Relaxed structures: HfTaSi2O8

Biaxial strain was applied to HfTaSi2O8 in the (100) plane. Positive strain is tensile. Indices refer to the conventional cell of the ordered crystal (C2/m). The atoms and the rest of the lattice relaxed, so that the only stress is the imposed one.

HfTaSi2O8 (C2/m), unstable to distortion according to a learned potential, relaxed in r2SCAN+D3(BJ):
{"group": "C2/m", "cell": {"a": 14.537, "b": 2.904, "c": 6.926, "beta": 91.18}, "sites": [["Hf", "2a", 0, 0, 0], ["O", "4i", 0.0245, 0, 0.706], ["O", "4i", 0.1021, 0.5, 0.0566], ["O", "4i", 0.1296, 0.5, 0.4304], ["O", "4i", 0.2361, 0, 0.2056], ["Si", "4i", 0.1829, 0.5, 0.2291], ["Ta", "2d", 0, 0.5, 0.5]]}

HfTaSi2O8 (C2/m), -0.75% biaxial strain in the (100) plane, relaxed in r2SCAN+D3(BJ):
{"group": "C2/m", "cell": {"a": 14.658, "b": 2.883, "c": 6.874, "beta": 91.1}, "sites": [["Hf", "2a", 0, 0, 0], ["O", "4i", 0.0249, 0, 0.7063], ["O", "4i", 0.1021, 0.5, 0.0555], ["O", "4i", 0.1286, 0.5, 0.4306], ["O", "4i", 0.2358, 0, 0.2053], ["Si", "4i", 0.1823, 0.5, 0.2285], ["Ta", "2d", 0, 0.5, 0.5]]}

HfTaSi2O8 (C2/m), -0.75% biaxial strain in the (100) plane, relaxed in PBE+D3(BJ):
{"group": "C2/m", "cell": {"a": 14.788, "b": 2.896, "c": 6.911, "beta": 91.29}, "sites": [["Hf", "2a", 0, 0, 0], ["O", "4i", 0.0248, 0, 0.7062], ["O", "4i", 0.1022, 0.5, 0.0553], ["O", "4i", 0.1282, 0.5, 0.4324], ["O", "4i", 0.2361, 0, 0.208], ["Si", "4i", 0.1818, 0.5, 0.2303], ["Ta", "2d", 0, 0.5, 0.5]]}

HfTaSi2O8 (C2/m), -1.5% biaxial strain in the (100) plane, relaxed in r2SCAN+D3(BJ):
{"group": "C2/m", "cell": {"a": 14.783, "b": 2.861, "c": 6.822, "beta": 91.02}, "sites": [["Hf", "2a", 0, 0, 0], ["O", "4i", 0.0253, 0, 0.7065], ["O", "4i", 0.1021, 0.5, 0.0544], ["O", "4i", 0.1276, 0.5, 0.4307], ["O", "4i", 0.2356, 0, 0.2053], ["Si", "4i", 0.1816, 0.5, 0.228], ["Ta", "2d", 0, 0.5, 0.5]]}

HfTaSi2O8 (C2/m), -1.5% biaxial strain in the (100) plane, relaxed in PBE+D3(BJ):
{"group": "C2/m", "cell": {"a": 14.904, "b": 2.874, "c": 6.858, "beta": 91.25}, "sites": [["Hf", "2a", 0, 0, 0], ["O", "4i", 0.0253, 0, 0.7063], ["O", "4i", 0.1023, 0.5, 0.0544], ["O", "4i", 0.1273, 0.5, 0.4327], ["O", "4i", 0.236, 0, 0.2084], ["Si", "4i", 0.1813, 0.5, 0.23], ["Ta", "2d", 0, 0.5, 0.5]]}

HfTaSi2O8 (C2/m), -2.25% biaxial strain in the (100) plane, relaxed in r2SCAN+D3(BJ):
{"group": "C2/m", "cell": {"a": 14.907, "b": 2.839, "c": 6.77, "beta": 90.96}, "sites": [["Hf", "2a", 0, 0, 0], ["O", "4i", 0.0259, 0, 0.7066], ["O", "4i", 0.1021, 0.5, 0.0533], ["O", "4i", 0.1266, 0.5, 0.4308], ["O", "4i", 0.2353, 0, 0.2055], ["Si", "4i", 0.1809, 0.5, 0.2275], ["Ta", "2d", 0, 0.5, 0.5]]}

HfTaSi2O8 (C2/m), -2.25% biaxial strain in the (100) plane, relaxed in PBE+D3(BJ):
{"group": "C2/m", "cell": {"a": 15.017, "b": 2.852, "c": 6.806, "beta": 91.24}, "sites": [["Hf", "2a", 0, 0, 0], ["O", "4i", 0.0259, 0, 0.7065], ["O", "4i", 0.1023, 0.5, 0.0534], ["O", "4i", 0.1264, 0.5, 0.433], ["O", "4i", 0.2359, 0, 0.2088], ["Si", "4i", 0.1807, 0.5, 0.2297], ["Ta", "2d", 0, 0.5, 0.5]]}

HfTaSi2O8 (C2/m), -2.25% biaxial strain in the (100) plane, other dimensions held, relaxed in r2SCAN+D3(BJ):
{"group": "C2/m", "cell": {"a": 14.537, "b": 2.839, "c": 6.77, "beta": 91.15}, "sites": [["Hf", "2a", 0, 0, 0], ["O", "4i", 0.0267, 0, 0.7069], ["O", "4i", 0.104, 0.5, 0.0551], ["O", "4i", 0.1299, 0.5, 0.4323], ["O", "4i", 0.2405, 0, 0.206], ["Si", "4i", 0.1851, 0.5, 0.2291], ["Ta", "2d", 0, 0.5, 0.5]]}

HfTaSi2O8 (C2/m), -2.25% biaxial strain in the (100) plane, other dimensions held, relaxed in PBE+D3(BJ):
{"group": "C2/m", "cell": {"a": 14.675, "b": 2.852, "c": 6.806, "beta": 91.3}, "sites": [["Hf", "2a", 0, 0, 0], ["O", "4i", 0.0267, 0, 0.7067], ["O", "4i", 0.1041, 0.5, 0.0546], ["O", "4i", 0.1294, 0.5, 0.4338], ["O", "4i", 0.2406, 0, 0.2085], ["Si", "4i", 0.1845, 0.5, 0.2304], ["Ta", "2d", 0, 0.5, 0.5]]}
